Computed properties of RuCoNi2 (C2/m)

RuCoNi2 was modelled from FeCoNi2 (C2/m; itself made from Fe by substitution) by replacing Fe by Ru.

Method
We optimised the atoms and lattice with plane-wave LDA in VASP, keeping the symmetry. We then ran LAK (VASP) on the result. For comparison we relaxed it with the machine-learned potential SevenNet-l3i5.

Computing times, on virtual CPUs of a shared server
Method | k-points | One run
LDA (VASP) | 15×15×8 | 2.3 min on 2 CPUs
LAK (VASP) | 15×15×8 | 8.4 min on 6 CPUs
SevenNet-l3i5 | n/a | under 1 s on 1 CPU
One run is the wall time to compute the 4-atom cell from scratch, at fixed geometry with those k-points, plus any analysis of its bands, orbitals and charges, which differs between methods.

The density of states is a broadened average over interpolated bands, and can be 20% or more from the value at the Fermi level itself. The properties listed below are for a state with no moment on Co or Ni. The Fermi velocity is from interpolated bands, which at times puts it 10 to 20% too low.

Structure
The crystal is monoclinic (C2/m). Its primitive cell in extended XYZ format, in Å:
4
Lattice="4.1119 -1.2511 -0.0071 4.1119 1.2511 -0.0071 -0.7549 0 4.1955" pbc="T T T"
Ru 0 0 0
Co 3.734 0 2.091
Ni 5.993 0 1.052
Ni 1.476 0 3.13

Stability
At 0 K, SevenNet-l3i5 finds no imaginary vibration in a supercell of 32 atoms. In LDA it is unstable against its elements.

Properties
Property | Method and value
Formation energy (eV/atom) | LDA gives 0.109, SevenNet-l3i5 gives 0.116
Volume per atom (Å³) | LDA gives 10.79, SevenNet-l3i5 gives 11.61
Bulk modulus (GPa) | SevenNet-l3i5 gives 252
Density of states at E_F (states/eV per atom) | LDA gives 1.60, LAK gives 1.37
Mean Fermi velocity (10⁵ m/s) | LDA gives 2.2, LAK gives 2.6

It has no band gap in LDA, and the states at the Fermi level are mainly Ni d and Co d.